Relaxed structures: Ti4CN3

Biaxial strain was applied to Ti4CN3 in the (010) plane. Positive strain is tensile. Indices refer to the conventional cell of the ordered crystal (C2/m). On the cubic axes of the simpler crystal in which C and N aren't told apart, (010) is of the type {110}. The atoms and the rest of the lattice relaxed, so that the only stress is the imposed one.

Ti4CN3 (C2/m), -2% biaxial strain in the (010) plane, relaxed in PBE (Quantum ESPRESSO):
{"group": "C2/m", "cell": {"a": 9.819, "b": 3.051, "c": 5.121, "beta": 99.99}, "sites": [["C", "2a", 0, 0, 0], ["N", "2d", 0, 0.5, 0.5], ["N", "4i", 0.2489, 0.5, 0.2511], ["Ti", "4i", 0.1239, 0.5, 0.8758], ["Ti", "4i", 0.124, 0, 0.3737]]}

Ti4CN3 (C2/m), -1% biaxial strain in the (010) plane, relaxed in PBE (Quantum ESPRESSO):
{"group": "C2/m", "cell": {"a": 9.919, "b": 3.033, "c": 5.173, "beta": 99.99}, "sites": [["C", "2a", 0, 0, 0], ["N", "2d", 0, 0.5, 0.5], ["N", "4i", 0.249, 0.5, 0.2512], ["Ti", "4i", 0.1238, 0, 0.373], ["Ti", "4i", 0.1238, 0.5, 0.8757]]}

Ti4CN3 (C2/m), +1% biaxial strain in the (010) plane, relaxed in PBE (Quantum ESPRESSO):
{"group": "C2/m", "cell": {"a": 10.12, "b": 3.0, "c": 5.278, "beta": 99.99}, "sites": [["C", "2a", 0, 0, 0], ["N", "2d", 0, 0.5, 0.5], ["N", "4i", 0.249, 0.5, 0.2513], ["Ti", "4i", 0.1232, 0, 0.3711], ["Ti", "4i", 0.1237, 0.5, 0.8753]]}

Ti4CN3 (C2/m), +2% biaxial strain in the (010) plane, relaxed in PBE (Quantum ESPRESSO):
{"group": "C2/m", "cell": {"a": 10.22, "b": 2.984, "c": 5.33, "beta": 99.99}, "sites": [["C", "2a", 0, 0, 0], ["N", "2d", 0, 0.5, 0.5], ["N", "4i", 0.2489, 0.5, 0.2513], ["Ti", "4i", 0.1229, 0, 0.3698], ["Ti", "4i", 0.1237, 0.5, 0.875]]}

Ti4CN3 (C2/m), +2% biaxial strain in the (010) plane, other dimensions held, relaxed in PBE (Quantum ESPRESSO):
{"group": "C2/m", "cell": {"a": 10.22, "b": 3.016, "c": 5.33, "beta": 99.99}, "sites": [["C", "2a", 0, 0, 0], ["N", "2d", 0, 0.5, 0.5], ["N", "4i", 0.2488, 0.5, 0.2513], ["Ti", "4i", 0.123, 0, 0.3702], ["Ti", "4i", 0.1236, 0.5, 0.8752]]}
